Relaxed structures: TiH2

One point defect at a time was put into TiH2: H vacancy; Ti vacancy; N interstitial. The perfect cell has 48 atoms. Its lattice was held, and the atoms relaxed.

A neutral H vacancy in TiH2 (Fm-3m), 48-atom cell, relaxed in PBEsol (VASP):
{"group": "I-43m", "cell": {"a": 8.752}, "sites": [["H", "6b", 0, 0, 0.5], ["H", "8c", 0.2492, 0.2492, 0.2492], ["H", "12d", 0, 0.25, 0.5], ["H", "12e", 0, 0, 0.2487], ["H", "24g", 0.0001, 0.2497, 0.7503], ["Ti", "8c", 0.1228, 0.1228, 0.1228], ["Ti", "24g", 0.1251, 0.1251, 0.6252]]}

A neutral Ti vacancy in TiH2 (Fm-3m), 48-atom cell, relaxed in PBEsol (VASP):
{"group": "Im-3m", "cell": {"a": 8.752}, "sites": [["H", "16f", 0.1222, 0.1222, 0.1222], ["H", "48k", 0.1247, 0.1247, 0.375], ["Ti", "6b", 0, 0, 0.5], ["Ti", "24h", 0, 0.2473, 0.2473]]}

A neutral N interstitial in TiH2 (Fm-3m), 48-atom cell, relaxed in PBEsol (VASP):
{"group": "Im-3m", "cell": {"a": 8.752}, "sites": [["H", "16f", 0.1345, 0.1345, 0.1345], ["H", "48k", 0.1235, 0.1235, 0.3739], ["N", "2a", 0, 0, 0], ["Ti", "8c", 0.25, 0.25, 0.25], ["Ti", "12d", 0, 0.25, 0.5], ["Ti", "12e", 0, 0, 0.2404]]}
